Li2LaSbTe3S (Pm)

This crystal was derived from Na2LaSbTe4 (P2/m) by replacing 25% of the Te by S in an ordered pattern, then replacing Na by Li.

Structure relaxed by r2SCAN in our DFT code. Also run on that structure: G0W0@r2SCAN (VASP). Relaxed separately: PBEsol (VASP).

Computing times, on virtual CPUs of a shared AMD EPYC server
Method | k-points | One run
r2SCAN (our DFT code) | 4×6×3 | 70 s on 1 CPU
r2SCAN (VASP) | 4×6×3 | not given
PBEsol (VASP) | 4×6×3 | not given
r2SCAN+D3(BJ)+SOC (our DFT code) | 4×6×3 | 68 s on 2 CPUs
mTASK (VASP) | 4×6×3 | not given
r2SCANh (VASP) | 2×3×2 | not given
HSE06 (our DFT code) | 2×4×2 | 98 s on 1 CPU
G0W0@r2SCAN (VASP) | 2×4×2 | not given
evGW@r2SCAN (VASP) | 2×2×2 | not given
One run is the wall time to compute the 8-atom cell from scratch, at fixed geometry with those k-points, plus any analysis of its bands, orbitals and charges, which differs between methods. Semilocal runs correct the energies, forces and stresses of HSE06 (our DFT code) for a coarse k-mesh, and a single run's time leaves them out.

The G0W0@r2SCAN k-mesh misses a band edge, which was reached by a step of 0.40 eV along the r2SCAN bands. Spin-orbit coupling is left out of the properties listed below, though the crystal holds Sb and Te. The formation energy's elemental references include the S8 molecule.

The crystal is monoclinic, Pm (No. 6), with a = 7.541 Å, b = 4.298 Å, c = 7.674 Å, β = 112.4°. Its sites are Li 1a (0.969, 0, 0.064), 1b (0.977, 1/2, 0.463); Sb 1a (0.493, 0, 0.514); S 1a (0.755, 0, 0.237); Te 1a (0.250, 0, 0.719), 1b (0.242, 1/2, 0.237), 1b (0.776, 1/2, 0.746); La 1b (0.538, 1/2, 0.020). La has 2 S at 2.83 and 4 Te at 3.24 to 3.30 Å; Sb has 5 Te at 2.84 to 3.11 Å.

Method | Band gap (eV) | Formation energy (eV/atom) | Volume per atom (Å³) | Harmonic-mean hole mass (m_e)
r2SCAN | 1.17 | −1.152 | 28.75 | 0.33
G0W0@r2SCAN | 1.55 | n/a | n/a | n/a
PBEsol | 0.86 | −0.987 | 27.10 | 0.28

In r2SCAN the gap is indirect; the valence edge is mainly Te p. evGW@r2SCAN tends to overestimate gaps. The self-consistent evGW@r2SCAN in the program VASP gives a band gap of 1.71 eV.

At 0 K, the machine-learned potential PET-OMat-S+D3(BJ) finds no imaginary vibration in a supercell of 16 atoms.